Computed properties of Sc2YInO6 (R3)

Sc2YInO6 was built from ScInO3 (R32; itself made from In2O3 by substitution) by replacing 50% of the In by Y in an ordered pattern.

We optimised the atoms and lattice with plane-wave PBEsol in our DFT code, keeping the symmetry. We then ran the hybrid PBE0 (VASP) on the result. For comparison we relaxed it with the machine-learned potential MACE-MPA-0+D3(BJ).

Computing times, on virtual CPUs of a shared Intel Xeon (Granite Rapids) server
Method | k-points | One run
PBEsol (our DFT code) | 6×6×6 | 1.8 min on 1 CPU
r2SCAN (our DFT code) | 6×6×6 | 74 s on 1 CPU
PBE0 (VASP) | 3×3×3 | not given
MACE-MPA-0+D3(BJ) | n/a | under 1 s on 1 CPU
One run is the wall time to compute the 10-atom cell from scratch, at fixed geometry with those k-points, plus any analysis of its bands, orbitals and charges, which differs between methods.

The PBE0 k-mesh misses a band edge, which was reached by a step of 0.17 eV along the PBEsol bands.

Property | Method and value
Band gap (eV) | PBEsol gives 3.88, PBE0 gives 6.32
Formation energy (eV/atom) | PBEsol gives −3.089, MACE-MPA-0+D3(BJ) gives −3.244
Volume per atom (Å³) | PBEsol gives 12.48, MACE-MPA-0+D3(BJ) gives 12.79
Bulk modulus (GPa) | PBEsol gives 168, MACE-MPA-0+D3(BJ) gives 160
Harmonic-mean electron mass (m_e) | PBEsol gives 0.530
Shear modulus (GPa) | PBEsol gives 68, MACE-MPA-0+D3(BJ) gives 70

In PBEsol the gap is indirect; the valence edge is mainly O p.

At 0 K, PBEsol finds no imaginary vibration at the zone centre.

data_Sc2YInO6
_symmetry_space_group_name_H-M 'R3'
_symmetry_Int_Tables_number 146
_cell_length_a 5.482
_cell_length_b 5.482
_cell_length_c 14.38
_cell_angle_alpha 90
_cell_angle_beta 90
_cell_angle_gamma 120
loop_
_atom_site_label
_atom_site_fract_x
_atom_site_fract_y
_atom_site_fract_z
O1 0.3175 0.3765 0.1672
O2 0.3126 0.0043 0.0011
Sc1 0 0 0.6068
Sc2 0 0 0.3945
Y1 0 0 0.8884
In1 0 0 0.1054

Y has 6 O at 2.19 to 2.35 Å; Sc has 6 O at 2.07 to 2.18 Å; In has 6 O at 2.12 to 2.27 Å.